Trigonal In3GaSe6 from first principles

This crystal was built from In3GaS6 (R3; itself made from In2S3 by substitution) by replacing S by Se.

The geometry is from PBE (VASP, 450 eV cutoff) under symmetry constraints.

Computing times, on virtual CPUs of a shared server
Method | k-points | One run
PBE (VASP) | 6×6×6 | not given
r2SCAN (GPAW) | 6×6×6 | 9 min on 8 CPUs
One run is the wall time to compute the 10-atom cell from scratch, at fixed geometry with those k-points, plus any analysis of its bands, orbitals and charges, which differs between methods.

The density of states is a broadened average over interpolated bands, and can be 20% or more from the value at the Fermi level itself. The orbitals' densities at the program's own Fermi level add up to more than the PBE density of states. Two such values in three are over 10% too low, and some by half.

The crystal is trigonal, R3 (No. 146, hexagonal axes), with a = 6.909 Å, c = 18.586 Å. Its sites are Se 9b (0.2880, 0.2904, 0.2479), 9b (0.3520, 0.0386, 0.0842); Ga 3a (0, 0, 0.1477); In 3a (0, 0, 0.3591), 3a (0, 0, 0.6428), 3a (0, 0, 0.8540).

Property | PBE
Formation energy (eV/atom) | −0.441
Volume per atom (Å³) | 25.61
Density of states within 0.4 eV of E_F (states/eV per atom) | 0.05

It has no band gap in PBE. The machine-learned potential MACE-MPA-0 has no result, as it relaxes the crystal to another structure.